Relaxed structures: LuAlO3

In LuAlO3, every Lu atom was replaced by Sc, In, La or Bi. Each began in the structure of LuAlO3, and the atoms and the lattice relaxed within its symmetry.

BiAlO3 (I4/mcm), held on the lattice of LuAlO3, relaxed in PBEsol (VASP):
{"group": "I4/mcm", "cell": {"a": 5.136, "c": 7.318}, "sites": [["Al", "4c", 0, 0, 0], ["Bi", "4b", 0, 0.5, 0.25], ["O", "4a", 0, 0, 0.25], ["O", "8h", 0.2118, 0.2882, 0]]}
